Relaxed structures: Bi2SbTe3

One point defect at a time was put into Bi2SbTe3: Sb vacancy (site 2 of 2); Bi vacancy (site 2 of 4); Bi vacancy (site 3 of 4). The perfect cell has 36 atoms. Its lattice was held, and the atoms relaxed.

Bi2SbTe3 (P3m1), relaxed in PBE+D3(BJ) (Quantum ESPRESSO):
{"group": "P3m1", "cell": {"a": 4.381, "c": 23.611}, "sites": [["Bi", "1a", 0, 0, 0.8795], ["Bi", "1b", "1/3", "2/3", 0.459], ["Bi", "1b", "1/3", "2/3", 0.7085], ["Bi", "1c", "2/3", "1/3", 0.5323], ["Sb", "1a", 0, 0, 0.1275], ["Sb", "1c", "2/3", "1/3", 0.288], ["Te", "1a", 0, 0, 0.3594], ["Te", "1a", 0, 0, 0.6335], ["Te", "1b", "1/3", "2/3", 0.2083], ["Te", "1b", "1/3", "2/3", 0.9537], ["Te", "1c", "2/3", "1/3", 0.057], ["Te", "1c", "2/3", "1/3", 0.7933]]}

A neutral Sb vacancy (site 2 of 2) in Bi2SbTe3 (P3m1), 36-atom cell, spin-polarized, relaxed in PBE+D3(BJ) (Quantum ESPRESSO):
{"group": "P31m", "cell": {"a": 7.588, "c": 23.611}, "sites": [["Bi", "1a", 0, 0, 0.8865], ["Bi", "2b", "1/3", "2/3", 0.8837], ["Bi", "3c", 0, 0.3333, 0.5311], ["Bi", "3c", 0, 0.6661, 0.7109], ["Bi", "3c", 0, 0.6709, 0.4567], ["Sb", "2b", "1/3", "2/3", 0.121], ["Sb", "3c", 0, 0.3428, 0.2823], ["Te", "1a", 0, 0, 0.3568], ["Te", "1a", 0, 0, 0.634], ["Te", "2b", "1/3", "2/3", 0.358], ["Te", "2b", "1/3", "2/3", 0.6344], ["Te", "3c", 0, 0.3276, 0.0596], ["Te", "3c", 0, 0.3345, 0.7946], ["Te", "3c", 0, 0.6642, 0.9582], ["Te", "3c", 0, 0.672, 0.2069]]}

A neutral Bi vacancy (site 2 of 4) in Bi2SbTe3 (P3m1), 36-atom cell, relaxed in PBE+D3(BJ) (Quantum ESPRESSO):
{"group": "P31m", "cell": {"a": 7.588, "c": 23.611}, "sites": [["Bi", "2b", "1/3", "2/3", 0.8857], ["Bi", "3c", 0, 0.3297, 0.5352], ["Bi", "3c", 0, 0.6593, 0.7147], ["Bi", "3c", 0, 0.6663, 0.4609], ["Sb", "1a", 0, 0, 0.1182], ["Sb", "2b", "1/3", "2/3", 0.1234], ["Sb", "3c", 0, 0.3331, 0.2856], ["Te", "1a", 0, 0, 0.3589], ["Te", "1a", 0, 0, 0.6355], ["Te", "2b", "1/3", "2/3", 0.3587], ["Te", "2b", "1/3", "2/3", 0.6352], ["Te", "3c", 0, 0.3294, 0.7947], ["Te", "3c", 0, 0.338, 0.0511], ["Te", "3c", 0, 0.6658, 0.2062], ["Te", "3c", 0, 0.679, 0.9523]]}

A neutral Bi vacancy (site 3 of 4) in Bi2SbTe3 (P3m1), 36-atom cell, spin-polarized, relaxed in PBE+D3(BJ) (Quantum ESPRESSO):
{"group": "P31m", "cell": {"a": 7.588, "c": 23.611}, "sites": [["Bi", "1a", 0, 0, 0.7032], ["Bi", "2b", "1/3", "2/3", 0.4636], ["Bi", "2b", "1/3", "2/3", 0.7066], ["Bi", "3c", 0, 0.3322, 0.8781], ["Bi", "3c", 0, 0.7197, 0.5266], ["Sb", "3c", 0, 0.3329, 0.1295], ["Sb", "3c", 0, 0.6638, 0.2923], ["Te", "1a", 0, 0, 0.2106], ["Te", "1a", 0, 0, 0.9529], ["Te", "2b", "1/3", "2/3", 0.211], ["Te", "2b", "1/3", "2/3", 0.9524], ["Te", "3c", 0, 0.3323, 0.3636], ["Te", "3c", 0, 0.3379, 0.6295], ["Te", "3c", 0, 0.6653, 0.0583], ["Te", "3c", 0, 0.6662, 0.791]]}
